Relaxed structures: PdNiCu

Films of PdNiCu with (110) faces were cut to different thicknesses. Each has the bulk's composition, and bare surfaces. The in-plane lattice was held at the bulk's, and all atoms relaxed.

The (110) surface of PdNiCu (I4mm), 3.7 Å film, spin-polarized, relaxed in r2SCAN:
6
Lattice="5.5299 -0.0138 0 -1.2845 3.5573 0 0 0 14.8747" pbc="T T F"
Pd 2.588 2.945 6.431
Cu 1.545 0.558 6.58
Ni 4.833 1.745 6.628
Ni 4.19 3.524 8.247
Cu 0.903 2.337 8.294
Pd 3.23 1.166 8.443

The (110) surface of PdNiCu (I4mm), 3.7 Å film, spin-polarized, relaxed in PBEsol:
6
Lattice="5.5204 0.0002 0 -1.2734 3.5265 0 0 0 14.8747" pbc="T T F"
Pd 2.575 2.923 6.446
Cu 1.54 0.556 6.559
Ni 4.849 1.751 6.658
Ni 4.212 3.514 8.217
Cu 0.903 2.319 8.315
Pd 3.212 1.16 8.429

The (110) surface of PdNiCu (I4mm), 5.6 Å film, spin-polarized, relaxed in r2SCAN:
9
Lattice="5.5299 -0.0138 0 -1.2845 3.5573 0 0 0 16.7495" pbc="T T F"
Pd 2.604 2.951 6.392
Cu 1.487 0.537 6.574
Ni 4.871 1.759 6.636
Pd 3.203 1.157 8.375
Cu 0.931 2.347 8.375
Ni 4.197 3.526 8.375
Ni 4.871 1.759 10.114
Cu 1.487 0.537 10.176
Pd 2.604 2.951 10.358

The (110) surface of PdNiCu (I4mm), 5.6 Å film, spin-polarized, relaxed in PBEsol:
9
Lattice="5.5204 0.0002 0 -1.2734 3.5265 0 0 0 16.7495" pbc="T T F"
Pd 2.596 2.931 6.412
Cu 1.479 0.534 6.573
Ni -0.633 1.765 6.695
Pd 3.182 1.149 8.375
Cu 0.946 2.335 8.375
Ni 4.202 3.51 8.375
Ni -0.633 1.765 10.054
Cu 1.479 0.534 10.177
Pd 2.596 2.931 10.337

The (110) surface of PdNiCu (I4mm), 7.5 Å film, spin-polarized, relaxed in r2SCAN:
12
Lattice="5.5299 -0.0138 0 -1.2845 3.5573 0 0 0 18.6242" pbc="T T F"
Pd 2.586 2.944 6.384
Cu 1.494 0.539 6.555
Ni 4.874 1.76 6.63
Pd 3.219 1.162 8.334
Cu 0.89 2.332 8.386
Ni 4.227 3.537 8.351
Cu 1.532 0.553 10.239
Ni 4.869 1.758 10.273
Pd 2.577 2.941 10.29
Ni 4.232 3.539 11.994
Cu 0.852 2.318 12.069
Pd 3.228 1.166 12.24

The (110) surface of PdNiCu (I4mm), 7.5 Å film, spin-polarized, relaxed in PBEsol:
12
Lattice="5.5204 0.0002 0 -1.2734 3.5265 0 0 0 18.6242" pbc="T T F"
Pd 2.591 2.929 6.434
Cu 1.487 0.537 6.569
Ni -0.629 1.766 6.665
Pd 3.206 1.158 8.354
Cu 0.892 2.315 8.392
Ni 4.223 3.518 8.378
Cu 1.529 0.552 10.232
Ni 4.86 1.755 10.247
Pd 2.57 2.921 10.27
Ni 0.008 0.003 11.959
Cu 0.851 2.3 12.056
Pd 3.227 1.165 12.191

The (110) surface of PdNiCu (I4mm), 9.4 Å film, spin-polarized, relaxed in r2SCAN:
15
Lattice="5.5299 -0.0138 0 -1.2845 3.5573 0 0 0 20.499" pbc="T T F"
Pd 2.591 2.946 6.37
Cu 1.496 0.54 6.544
Ni 4.872 1.759 6.625
Pd 3.213 1.16 8.334
Ni 4.222 3.535 8.334
Cu 0.896 2.334 8.371
Cu 1.483 0.535 10.249
Ni -0.637 1.78 10.249
Pd 2.591 2.946 10.249
Cu 0.896 2.334 12.128
Pd 3.213 1.16 12.165
Ni 4.222 3.535 12.165
Ni 4.872 1.759 13.874
Cu 1.496 0.54 13.955
Pd 2.591 2.946 14.129

The (110) surface of PdNiCu (I4mm), 9.4 Å film, spin-polarized, relaxed in PBEsol:
15
Lattice="5.5204 0.0002 0 -1.2734 3.5265 0 0 0 20.499" pbc="T T F"
Pd 2.591 2.929 6.428
Cu 1.489 0.538 6.559
Ni -0.63 1.766 6.671
Pd 3.199 1.155 8.361
Cu 0.898 2.317 8.393
Ni 4.229 3.52 8.366
Cu 1.484 0.536 10.249
Ni 4.878 1.761 10.249
Pd 2.592 2.929 10.249
Pd 3.199 1.155 12.138
Cu 0.898 2.317 12.106
Ni 4.229 3.52 12.133
Ni -0.63 1.766 13.828
Cu 1.489 0.538 13.94
Pd 2.591 2.929 14.071
